Relaxed structures: Ag7Cu3

In Ag7Cu3, every Cu atom was replaced by Co, Ni or Zn. Each began in the structure of Ag7Cu3, and the atoms and the lattice relaxed within its symmetry.

Ag7Co3 (C2/m), spin-polarized, relaxed in r2SCAN:
{"group": "C2/m", "cell": {"a": 9.481, "b": 2.874, "c": 11.478, "beta": 97.7}, "sites": [["Ag", "2d", 0, 0.5, 0.5], ["Ag", "4i", 0.0824, 0, 0.7252], ["Ag", "4i", 0.1306, 0.5, 0.1759], ["Ag", "4i", 0.2106, 0, 0.3912], ["Co", "2a", 0, 0, 0], ["Co", "4i", 0.1775, 0.5, 0.9342]]}

Ag7Co3 (C2/m), spin-polarized, relaxed in PBEsol:
{"group": "C2/m", "cell": {"a": 9.293, "b": 2.811, "c": 11.528, "beta": 98.62}, "sites": [["Ag", "2d", 0, 0.5, 0.5], ["Ag", "4i", 0.0835, 0, 0.7241], ["Ag", "4i", 0.1287, 0.5, 0.1761], ["Ag", "4i", 0.2094, 0, 0.3913], ["Co", "2a", 0, 0, 0], ["Co", "4i", 0.1777, 0.5, 0.9337]]}

Ag7Ni3 (C2/m), spin-polarized, relaxed in r2SCAN:
{"group": "C2/m", "cell": {"a": 9.493, "b": 2.834, "c": 11.462, "beta": 98.19}, "sites": [["Ag", "2d", 0, 0.5, 0.5], ["Ag", "4i", 0.0802, 0, 0.7279], ["Ag", "4i", 0.1328, 0.5, 0.1716], ["Ag", "4i", 0.2112, 0, 0.3899], ["Ni", "2a", 0, 0, 0], ["Ni", "4i", 0.1773, 0.5, 0.9327]]}

Ag7Ni3 (C2/m), spin-polarized, relaxed in PBEsol:
{"group": "C2/m", "cell": {"a": 9.4, "b": 2.804, "c": 11.316, "beta": 98.29}, "sites": [["Ag", "2d", 0, 0.5, 0.5], ["Ag", "4i", 0.0812, 0, 0.7267], ["Ag", "4i", 0.1307, 0.5, 0.1721], ["Ag", "4i", 0.2107, 0, 0.3901], ["Ni", "2a", 0, 0, 0], ["Ni", "4i", 0.178, 0.5, 0.9295]]}

Ag7Zn3 (C2/m), relaxed in PBEsol:
{"group": "C2/m", "cell": {"a": 9.444, "b": 2.856, "c": 11.947, "beta": 100.46}, "sites": [["Ag", "2d", 0, 0.5, 0.5], ["Ag", "4i", 0.0929, 0, 0.7107], ["Ag", "4i", 0.1129, 0.5, 0.1844], ["Ag", "4i", 0.2033, 0, 0.3953], ["Zn", "2a", 0, 0, 0], ["Zn", "4i", 0.1879, 0.5, 0.9074]]}
